Computed properties of In2GaSb3 (C2221)

This crystal was derived from In2GaSb3 (I-4m2; itself made from InSb by substitution) by rearranging the Ga and In atoms into a pattern of space group C2221.

How was it computed?
Structure relaxed by PBE in the program VASP. Relaxed separately: the machine-learned potential MACE-MPA-0.

Computing times, on virtual CPUs of a shared server
Method | k-points | One run
PBE (VASP) | 4×4×4 | 4 min on 2 CPUs
MACE-MPA-0 | n/a | under 1 s on 1 CPU
One run is the wall time to compute the 12-atom cell from scratch, at fixed geometry with those k-points, plus any analysis of its bands, orbitals and charges, which differs between methods.

Where are the atoms?
The crystal is orthorhombic (C2221). Its primitive cell in POSCAR format:
In2GaSb3
1.0
4.602 4.602 0
4.5908 -4.5908 0
-2.301 -2.301 -9.7211
Ga In Sb
2 4 6
Direct
0.503 0 0.0061
0.6636 0.5 0.3272
0.0004 0.5 0.0009
0.1662 0 0.3324
0.831 0 0.6619
0.3357 0.5 0.6714
0.6615 0.2338 0.8409
0.1795 0.7662 0.8409
0.9872 0.2662 0.4924
0.5052 0.7338 0.4924
0.3508 0.25 0.1667
0.8159 0.75 0.1667

In has 4 Sb at 2.86 to 2.87 Å; Ga has 4 Sb at 2.71 Å.

What does the calculation predict?
Property | Method and value
Formation energy (eV/atom) | PBE gives −0.130, MACE-MPA-0 gives −0.132
Volume per atom (Å³) | PBE gives 34.23, MACE-MPA-0 gives 33.83
Bulk modulus (GPa) | MACE-MPA-0 gives 43

It has no band gap in PBE.

What is known of its stability?
At 0 K, MACE-MPA-0 finds no imaginary vibration in a supercell of 48 atoms.